Relaxed structures: Fe2CoNi

One point defect at a time was put into Fe2CoNi: Fe vacancy (next to 9 Fe and 3 Ni); Ni vacancy; Fe-on-Ni antisite. The perfect cell has 36 atoms. Its lattice was held, and the atoms relaxed.

Fe2CoNi (Cm), spin-polarized, relaxed in r2SCAN:
{"group": "Cm", "cell": {"a": 4.332, "b": 2.501, "c": 8.48, "beta": 99.81}, "sites": [["Co", "2a", 0.0024, 0, 0.006], ["Fe", "2a", 0.2502, 0, 0.7522], ["Fe", "2a", 0.4977, 0, 0.4931], ["Ni", "2a", 0.2497, 0.5, 0.2487]]}

Fe2CoNi (Cm), spin-polarized, relaxed in PBEsol:
{"group": "Cm", "cell": {"a": 4.281, "b": 2.471, "c": 8.302, "beta": 99.9}, "sites": [["Co", "2a", 0.0007, 0, 0.0019], ["Fe", "2a", 0.2514, 0, 0.754], ["Fe", "2a", 0.4984, 0, 0.4954], ["Ni", "2a", 0.2495, 0.5, 0.2487]]}

A neutral Fe vacancy (next to 9 Fe and 3 Ni) in Fe2CoNi (Cm), 36-atom cell, spin-polarized, relaxed in r2SCAN:
35
Lattice="7.5039 0 0 3.752 -6.4986 0 -1.2507 -0.7221 -8.3561" pbc="T T T"
Co 6.244 -5.052 -8.304
Co 3.76 -5.05 -8.344
Co 2.499 -2.883 -8.264
Co 5.001 -2.897 -8.304
Co 7.502 -2.889 -8.293
Co 1.254 -0.727 -8.264
Co 3.741 -0.728 -8.292
Ni 3.742 -6.495 -6.281
Ni 8.759 -6.496 -6.285
Ni 2.5 -4.343 -6.281
Ni 4.994 -4.338 -6.289
Ni 7.519 -4.342 -6.287
Ni 6.252 -2.148 -6.287
Ni 6.257 -6.488 -6.247
Ni 1.241 -2.172 -6.235
Ni 3.763 -2.168 -6.247
Fe 6.259 -3.607 -4.253
Fe 4.952 -5.776 -4.24
Fe 7.568 -5.778 -4.22
Fe 1.289 -3.662 -4.224
Fe 3.728 -3.655 -4.24
Fe -0.026 -1.385 -4.224
Fe 2.509 -1.44 -4.202
Fe 5.034 -1.388 -4.22
Fe 3.726 -5.069 -2.144
Fe 6.248 -5.067 -2.081
Fe 8.767 -5.069 -2.096
Fe 2.504 -2.897 -2.062
Fe 4.989 -2.886 -2.081
Fe 7.508 -2.886 -2.082
Fe 1.244 -0.715 -2.062
Fe 6.247 -0.704 -2.096
Fe 3.759 -0.718 -2.042
Co 10 -4.33 -0.003
Co 7.504 -0.006 -0.003

A neutral Fe vacancy (next to 9 Fe and 3 Ni) in Fe2CoNi (Cm), 36-atom cell, spin-polarized, relaxed in PBEsol:
35
Lattice="7.4141 0 0 3.707 -6.4208 0 -1.2357 -0.7134 -8.1789" pbc="T T T"
Co 6.179 -4.994 -8.167
Co 4.943 -2.853 -8.167
Co 7.414 -2.854 -8.154
Co 2.468 -2.855 -8.127
Co 1.233 -0.715 -8.127
Co 3.709 -0.712 -8.149
Ni 4.934 -4.285 -6.157
Ni 3.698 -6.415 -6.136
Ni 6.183 -6.414 -6.122
Ni 8.659 -6.416 -6.137
Ni 2.471 -4.291 -6.136
Ni 7.427 -4.288 -6.149
Ni 1.231 -2.143 -6.114
Ni 3.715 -2.14 -6.122
Ni 6.178 -2.126 -6.149
Fe 6.183 -3.565 -4.151
Fe 4.894 -5.705 -4.124
Fe 7.472 -5.706 -4.115
Fe 1.269 -3.616 -4.115
Fe 3.685 -3.61 -4.124
Fe -0.026 -1.373 -4.115
Fe 2.476 -1.424 -4.1
Fe 4.972 -1.378 -4.115
Fe 3.678 -5.011 -2.075
Fe 6.172 -5.007 -2.023
Fe 8.664 -5.009 -2.048
Fe 2.472 -2.859 -2.008
Fe 4.929 -2.852 -2.023
Fe 7.418 -2.852 -2.024
Fe 1.232 -0.711 -2.008
Fe 3.711 -0.711 -1.997
Fe 6.172 -0.694 -2.048
Co 3.707 -6.418 -0.015
Co 2.473 -4.282 -0.015
Co 4.938 -4.283 -0.006

A neutral Ni vacancy in Fe2CoNi (Cm), 36-atom cell, spin-polarized, relaxed in r2SCAN (doubtful: the cells may differ in a second way, such as a distortion that only some of them made, so their differences needn't come from the stated change):
35
Lattice="7.5039 0 0 3.752 -6.4986 0 -1.2507 -0.7221 -8.3561" pbc="T T T"
Co 3.689 -5.062 -8.277
Co 6.202 -5.079 -8.311
Co 8.727 -5.07 -8.305
Co 2.464 -2.939 -8.277
Co 4.959 -2.913 -8.282
Co 7.466 -2.919 -8.302
Co 1.199 -0.752 -8.316
Co 3.705 -0.755 -8.311
Co 6.207 -0.74 -8.302
Ni 3.665 -6.537 -6.278
Ni 6.173 -6.545 -6.285
Ni 8.68 -6.535 -6.28
Ni 4.908 -4.381 -6.266
Ni 7.435 -4.379 -6.28
Ni 1.174 -2.222 -6.278
Ni 3.662 -2.223 -6.266
Ni 6.171 -2.214 -6.267
Fe 9.892 -5.83 -4.28
Fe 3.632 -3.68 -4.268
Fe 8.652 -3.682 -4.28
Fe 4.888 -5.84 -4.235
Fe 7.393 -5.841 -4.238
Fe 6.142 -3.681 -4.22
Fe 2.389 -1.511 -4.235
Fe 4.886 -1.506 -4.22
Fe 7.397 -1.506 -4.228
Fe 3.98 -4.915 -2.079
Fe 6.476 -4.925 -2.067
Fe 8.986 -4.921 -2.089
Fe 2.736 -2.76 -2.079
Fe 7.74 -2.756 -2.074
Fe 1.478 -0.591 -2.072
Fe 3.976 -0.594 -2.067
Fe 6.486 -0.584 -2.074
Fe 5.234 -2.754 -2.048

A neutral Ni vacancy in Fe2CoNi (Cm), 36-atom cell, spin-polarized, relaxed in PBEsol:
35
Lattice="7.4141 0 0 3.707 -6.4208 0 -1.2357 -0.7134 -8.1789" pbc="T T T"
Co 9.883 -7.13 -8.152
Co 1.249 -4.986 -8.151
Co 6.173 -4.993 -8.167
Co 7.417 -2.858 -8.152
Co 1.231 -0.716 -8.159
Co 3.705 -0.719 -8.167
Co 3.675 -4.983 -8.115
Co 2.465 -2.887 -8.115
Co 4.933 -2.859 -8.14
Ni 6.182 -6.419 -6.152
Ni 3.704 -6.415 -6.145
Ni 8.659 -6.409 -6.148
Ni 4.933 -4.28 -6.141
Ni 7.429 -4.279 -6.148
Ni 1.239 -2.146 -6.145
Ni 3.703 -2.149 -6.141
Ni 6.179 -2.14 -6.13
Fe 2.477 -5.685 -4.186
Fe 1.258 -3.573 -4.186
Fe 3.704 -3.569 -4.167
Fe 4.949 -5.707 -4.134
Fe 7.416 -5.706 -4.13
Fe 6.187 -3.572 -4.112
Fe 0.011 -1.42 -4.12
Fe 2.475 -1.422 -4.134
Fe 4.943 -1.417 -4.112
Fe 3.704 -5 -2.032
Fe 6.168 -4.996 -1.997
Fe 8.649 -4.994 -2.035
Fe 2.465 -2.853 -2.032
Fe 4.942 -2.854 -1.998
Fe 7.416 -2.852 -2.014
Fe 1.235 -0.714 -2.013
Fe 3.7 -0.722 -1.997
Fe 6.18 -0.713 -2.014

A neutral Fe-on-Ni antisite in Fe2CoNi (Cm), 36-atom cell, spin-polarized, relaxed in r2SCAN:
36
Lattice="7.5039 0 0 3.752 -6.4986 0 -1.2507 -0.7221 -8.3561" pbc="T T T"
Co 6.255 -5.051 -8.286
Co 4.999 -2.89 -8.278
Co 7.509 -2.89 -8.278
Co 1.248 -0.723 -8.297
Co 3.756 -0.722 -8.286
Co 6.255 -0.717 -8.278
Fe 2.503 -4.332 -6.41
Ni 3.747 -6.492 -6.272
Ni 6.255 -6.498 -6.289
Ni 8.761 -6.49 -6.272
Ni 4.996 -4.331 -6.279
Ni 7.515 -4.331 -6.272
Ni 1.254 -2.174 -6.272
Ni 3.75 -2.172 -6.279
Ni 6.256 -2.165 -6.266
Fe 2.498 -5.779 -4.205
Fe 5.002 -5.777 -4.239
Fe 7.505 -5.776 -4.241
Fe 1.247 -3.612 -4.205
Fe 3.752 -3.61 -4.226
Fe 6.254 -3.612 -4.231
Fe -0.001 -1.444 -4.217
Fe 2.5 -1.444 -4.239
Fe 5.001 -1.442 -4.231
Fe 3.753 -5.057 -2.076
Fe 6.259 -5.058 -2.076
Fe 8.742 -5.062 -2.056
Fe 2.5 -2.886 -2.076
Fe 5.003 -2.888 -2.08
Fe 1.248 -0.724 -2.053
Fe 3.752 -0.715 -2.076
Fe 7.5 -2.888 -2.04
Fe 6.252 -0.725 -2.04
Co 5.045 -4.356 -0.01
Co 9.966 -4.355 0.001
Co 3.753 -2.118 -0.01

A neutral Fe-on-Ni antisite in Fe2CoNi (Cm), 36-atom cell, spin-polarized, relaxed in PBEsol:
36
Lattice="7.4141 0 0 3.707 -6.4208 0 -1.2357 -0.7134 -8.1789" pbc="T T T"
Co 2.47 -7.124 -8.158
Co 6.178 -4.993 -8.159
Co 8.637 -5.001 -8.162
Co 0.008 -2.86 -8.158
Co 4.934 -2.859 -8.165
Co 1.236 -0.713 -8.167
Co 3.708 -0.714 -8.159
Fe 2.473 -4.28 -6.183
Ni 3.702 -6.419 -6.145
Ni 6.178 -6.421 -6.15
Ni 8.656 -6.42 -6.142
Ni 4.939 -4.276 -6.145
Ni 7.418 -4.275 -6.142
Ni 1.235 -2.145 -6.145
Ni 3.709 -2.145 -6.145
Ni 6.178 -2.14 -6.149
Fe 4.938 -5.703 -4.135
Fe 7.419 -5.705 -4.136
Fe 9.886 -5.714 -4.09
Fe 3.713 -3.564 -4.098
Fe 6.178 -3.563 -4.136
Fe 8.645 -3.564 -4.09
Fe -0.002 -1.428 -4.133
Fe 2.472 -1.433 -4.135
Fe 4.946 -1.429 -4.136
Fe 3.708 -4.991 -2.001
Fe 6.179 -4.992 -2.022
Fe 8.644 -4.997 -1.994
Fe 2.474 -2.854 -2.001
Fe 4.942 -2.854 -2.022
Fe 7.41 -2.852 -2.011
Fe 1.233 -0.715 -2.019
Fe 3.709 -0.714 -2.022
Fe 6.177 -0.718 -2.011
Co 4.956 -4.286 -0.001
Co 3.709 -2.126 -0.001
